Relaxed structures: Al2B2N3P

Films of Al2B2N3P with (010) faces were cut to different thicknesses. Each has the bulk's composition, and bare surfaces. Indices refer to the conventional cell of the ordered crystal (Cm). The in-plane lattice was held at the bulk's, and all atoms relaxed.

Al2B2N3P (Cm), relaxed in PBEsol (Quantum ESPRESSO):
{"group": "Cm", "cell": {"a": 10.701, "b": 2.693, "c": 6.565, "beta": 108.64}, "sites": [["Al", "2a", 0.2226, 0.5, 0.3486], ["Al", "2a", 0.2617, 0, 0.9537], ["B", "2a", 0.021, 0.5, 0.7813], ["B", "2a", 0.4716, 0.5, 0.2462], ["N", "2a", 0.0383, 0.5, 0.2846], ["N", "2a", 0.0796, 0, 0.834], ["N", "2a", 0.3235, 0.5, 0.1507], ["P", "2a", 0.3317, 0, 0.6509]]}

Al2B2N3P (Cm), relaxed in PBE (SIESTA):
{"group": "Cm", "cell": {"a": 10.831, "b": 2.716, "c": 6.654, "beta": 109.11}, "sites": [["Al", "2a", 0.2232, 0.5, 0.3488], ["Al", "2a", 0.2616, 0, 0.9554], ["B", "2a", 0.0204, 0.5, 0.7804], ["B", "2a", 0.4719, 0.5, 0.245], ["N", "2a", 0.0387, 0.5, 0.2831], ["N", "2a", 0.0802, 0, 0.8326], ["N", "2a", 0.3235, 0.5, 0.151], ["P", "2a", 0.3305, 0, 0.6537]]}

The (010) surface of Al2B2N3P (Cm), 4.0 Å film, relaxed in PBEsol (Quantum ESPRESSO):
24
Lattice="10.6183 0.0413 0 -1.9686 6.2602 0 0 0 15.6911" pbc="T T F"
P 0 5.63 5.988
N 5.48 4.708 6.437
Al 8.037 0.197 6.476
Al 2.345 1.619 6.485
N 9.881 0.69 6.577
N 4 2.542 6.554
B 4.19 4.089 6.786
B 8.803 5.738 6.766
B -0.222 1.329 7.846
P 6.583 1.62 7.846
B 4.564 2.12 7.846
N 1.045 2.228 7.846
Al 6.668 4.041 7.846
Al 1.306 4.493 7.846
N 3.237 4.625 7.846
N 8.417 4.788 7.846
B 4.19 4.089 8.905
B 8.803 5.738 8.925
N 9.881 0.69 9.114
N 4 2.542 9.137
Al 8.037 0.197 9.216
Al 2.345 1.619 9.206
N 5.48 4.708 9.254
P 0 5.63 9.703

The (010) surface of Al2B2N3P (Cm), 4.0 Å film, relaxed in PBE (SIESTA):
24
Lattice="10.6944 0.0636 0 -1.9699 6.3567 0 0 0 15.6911" pbc="T T F"
P 0.059 5.754 5.875
N 5.531 4.774 6.405
Al 8.06 0.196 6.461
N 9.911 0.624 6.544
Al 2.331 1.668 6.458
N 4.009 2.618 6.54
B 8.888 5.805 6.735
B 4.226 4.162 6.759
B -0.233 1.236 7.846
P 6.635 1.679 7.846
N 1.038 2.007 7.846
B 4.582 2.185 7.846
Al 6.753 4.124 7.846
N 3.284 4.756 7.846
N 8.566 4.839 7.846
Al 1.408 5.094 7.846
B 4.226 4.162 8.932
B 8.888 5.805 8.956
N 9.911 0.624 9.147
Al 8.06 0.196 9.23
Al 2.331 1.668 9.233
N 4.009 2.618 9.151
N 5.531 4.774 9.286
P 0.059 5.754 9.816

The (010) surface of Al2B2N3P (Cm), 5.4 Å film, relaxed in PBEsol (Quantum ESPRESSO):
32
Lattice="10.6183 0.0413 0 -1.9686 6.2602 0 0 0 17.0366" pbc="T T F"
P 0.117 4.985 5.694
Al 8.01 0.893 6.413
N 5.484 5.378 6.368
Al 2.034 0.957 6.573
N 9.711 1.246 6.678
N 3.74 1.345 6.707
B -1.232 4.798 6.86
B 4.284 5.078 6.909
P 6.479 2.152 7.586
Al 1.466 4.131 7.638
B 4.56 1.593 7.75
Al 6.597 4.563 7.733
B -0.317 1.665 7.84
N 1.173 2.144 7.809
N 3.321 4.714 7.793
N 8.463 4.751 7.823
N 4.138 1.601 9.213
N 9.614 1.605 9.244
B 4.008 4.816 9.196
N 5.498 5.294 9.228
Al 2.273 1.412 9.303
B 8.885 4.743 9.287
Al 7.759 1.022 9.398
P 0.185 5.261 9.45
B -0.041 1.927 10.128
B 5.061 1.688 10.176
N 8.065 4.495 10.33
N 3.417 4.355 10.358
Al 6.359 4.108 10.464
Al 1.716 4.002 10.624
N 1.159 2.228 10.668
P 6.41 1.875 11.342

The (010) surface of Al2B2N3P (Cm), 5.4 Å film, relaxed in PBE (SIESTA):
32
Lattice="10.6944 0.0636 0 -1.9699 6.3567 0 0 0 17.0366" pbc="T T F"
P 0.106 5.065 5.707
N 5.53 5.474 6.345
Al 8.077 0.909 6.392
Al 2.089 0.988 6.531
N 9.795 1.282 6.63
N 3.811 1.403 6.576
B -1.259 4.885 6.907
B 4.31 5.177 6.895
P 6.537 2.199 7.548
Al 1.477 4.195 7.644
B 4.594 1.644 7.674
Al 6.637 4.625 7.717
B -0.311 1.678 7.816
N 1.196 2.158 7.794
N 3.353 4.793 7.805
N 8.506 4.854 7.887
N 4.144 1.643 9.149
N 9.685 1.646 9.232
B 4.052 4.889 9.22
N 5.559 5.368 9.242
Al 2.275 1.415 9.319
Al 7.809 1.048 9.393
B 8.956 4.854 9.363
P 0.205 5.345 9.489
B 5.073 1.738 10.129
B -0.053 1.967 10.142
N 3.463 4.429 10.406
Al 6.451 4.198 10.506
N 8.173 4.613 10.461
Al 1.744 4.056 10.644
N 1.168 2.264 10.691
P 6.438 1.919 11.329

The (010) surface of Al2B2N3P (Cm), 6.7 Å film, relaxed in PBEsol (Quantum ESPRESSO):
40
Lattice="10.6183 0.0413 0 -1.9686 6.2602 0 0 0 18.3821" pbc="T T F"
P -0.126 4.991 5.601
N 5.636 5.248 6.446
Al 8.418 0.676 6.514
Al 1.584 1.009 6.588
N 10.155 1.192 6.714
N 3.415 1.1 6.819
B -1.32 4.738 6.891
B 4.417 5.098 7.027
P 6.526 1.809 7.256
Al 1.438 4.438 7.489
Al 6.558 4.112 7.669
B 4.265 1.413 7.812
N 1.204 2.548 7.778
B -0.172 1.928 7.904
N 8.38 4.602 7.908
N 3.382 4.728 7.852
Al 7.851 1.717 9.191
Al 2.247 1.835 9.191
N 4.114 1.755 9.191
N 9.702 1.91 9.191
N 5.57 4.521 9.191
B 4.127 4.6 9.191
B 9.023 4.844 9.191
P 0.186 5.576 9.191
B -0.172 1.928 10.478
N 8.38 4.602 10.474
N 3.382 4.728 10.53
B 4.265 1.413 10.571
N 1.204 2.548 10.604
Al 6.558 4.112 10.713
Al 1.438 4.438 10.893
P 6.526 1.809 11.126
B 4.417 5.098 11.356
B -1.32 4.738 11.491
N 3.415 1.1 11.564
N 10.155 1.192 11.668
Al 1.584 1.009 11.794
Al 8.418 0.676 11.868
N 5.636 5.248 11.936
P -0.126 4.991 12.781

The (010) surface of Al2B2N3P (Cm), 6.7 Å film, relaxed in PBE (SIESTA):
40
Lattice="10.6944 0.0636 0 -1.9699 6.3567 0 0 0 18.3821" pbc="T T F"
P -0.1 5.089 5.561
N 5.684 5.345 6.413
Al 8.459 0.705 6.495
Al 1.628 1.033 6.554
N 10.212 1.235 6.68
N 3.472 1.145 6.776
B -1.321 4.815 6.862
B 4.446 5.179 6.992
P 6.562 1.876 7.235
Al 1.447 4.484 7.476
Al 6.617 4.199 7.653
B 4.327 1.466 7.793
N 1.209 2.567 7.764
N 3.413 4.796 7.839
B -0.186 1.947 7.89
N 8.452 4.697 7.895
Al 2.261 1.849 9.191
N 4.134 1.806 9.191
Al 7.892 1.757 9.191
N 9.757 1.953 9.191
N 5.629 4.605 9.191
B 4.17 4.67 9.191
B 9.108 4.944 9.191
P 0.219 5.653 9.191
B -0.186 1.947 10.492
N 8.452 4.697 10.487
N 3.413 4.796 10.543
B 4.327 1.466 10.589
N 1.209 2.567 10.618
Al 6.617 4.199 10.729
Al 1.447 4.484 10.906
P 6.562 1.876 11.147
B 4.446 5.179 11.39
B -1.321 4.815 11.52
N 3.472 1.145 11.606
N 10.212 1.235 11.702
Al 1.628 1.033 11.828
Al 8.459 0.705 11.887
N 5.684 5.345 11.969
P -0.1 5.089 12.821
